MgSc2GeN4 (I-42m)

MgSc2GeN4 was built from MgGa2SiN4 (I-42m) by replacing Ga by Sc, then replacing Si by Ge.

The geometry is from r2SCAN (our DFT code, 500 eV cutoff) under symmetry constraints. Single-point runs followed with the hybrid HSE06 (our DFT code) and RPA@r2SCAN (VASP). Values from PBEsol (our DFT code) follow a separate relaxation.

Computing times, on virtual CPUs of a shared AMD EPYC server
Method | k-points | One run
r2SCAN (our DFT code) | 8×8×8 | 44 s on 1 CPU
PBEsol (our DFT code) | 8×8×8 | 26 s on 1 CPU
r2SCAN+D3(BJ) (our DFT code) | 8×8×8 | 26 s on 1 CPU
TASK (VASP) | 8×8×8 | not given
HSE06 (our DFT code) | 4×4×4 | 44 s on 1 CPU
RS-DDH (our DFT code) | 4×4×4 | 51 s on 1 CPU
RPA@r2SCAN (VASP) | n/a | not given
One run is the wall time to compute the 8-atom cell from scratch, at fixed geometry with those k-points, plus any analysis of its bands, orbitals and charges, which differs between methods. One run of RS-DDH (our DFT code) leaves out the run for its permittivity. The RPA's time for a cell covers about twenty starts of its program, on the primitive cell and several k-meshes, which count as one run.

The RPA's numerical error is about 5 meV per atom in a crystal with a clear gap and 15 in one without, or at times three times that, so it doesn't resolve smaller differences.

data_MgSc2GeN4
_symmetry_space_group_name_H-M 'I-42m'
_symmetry_Int_Tables_number 121
_cell_length_a 4.789
_cell_length_b 4.789
_cell_length_c 9.203
_cell_angle_alpha 90
_cell_angle_beta 90
_cell_angle_gamma 90
loop_
_atom_site_label
_atom_site_fract_x
_atom_site_fract_y
_atom_site_fract_z
N1 0.2724 0.2724 0.1183
Mg1 0 0 0
Ge1 0 0 0.5
Sc1 0 0.5 0.25

Mg has 4 N at 2.14 Å; Sc has 4 N at 2.09 Å; Ge has 4 N at 1.89 Å.

Band gap (eV): r2SCAN gives 3.20, HSE06 gives 3.96, PBEsol gives 2.68
Formation energy (eV/atom): r2SCAN gives −1.224, PBEsol gives −1.120, RPA@r2SCAN gives −1.126
Volume per atom (Å³): r2SCAN gives 13.19, PBEsol gives 13.10
Mean static permittivity: r2SCAN gives 10.8, PBEsol gives 11.4
Bulk modulus (GPa): PBEsol gives 146
Harmonic-mean electron mass (m_e): r2SCAN gives 0.426, PBEsol gives 0.400

In r2SCAN the gap is indirect; the valence edge is mainly N p. TASK in the program VASP disagrees on the harmonic-mean electron mass, giving 0.626 m_e. Local-orbital optB88-vdW in the program CP2K has no result, as it failed a test of convergence.

At 0 K, r2SCAN finds no imaginary vibration at the zone centre.